Relaxed structures: TiCoPtAl

The amount of Ni in TiCoPtAl was varied, by putting it in place of one Pt atom in cells of 32 and 16 atoms. In each cell the atoms and the lattice relaxed.

Ni substituting for Pt in TiCoPtAl (Pmmm), 25% Ni, spin-polarized, relaxed in PBEsol (VASP):
{"group": "Immm", "cell": {"a": 6.426, "b": 7.998, "c": 8.265}, "sites": [["Al", "8n", 0.2414, 0.2538, 0.5], ["Co", "8l", 0, 0.2544, 0.249], ["Ni", "2b", 0, 0.5, 0.5], ["Pt", "2a", 0, 0, 0], ["Pt", "2c", 0, 0, 0.5], ["Pt", "2d", 0, 0.5, 0], ["Ti", "8m", 0.2422, 0.5, 0.2542]]}
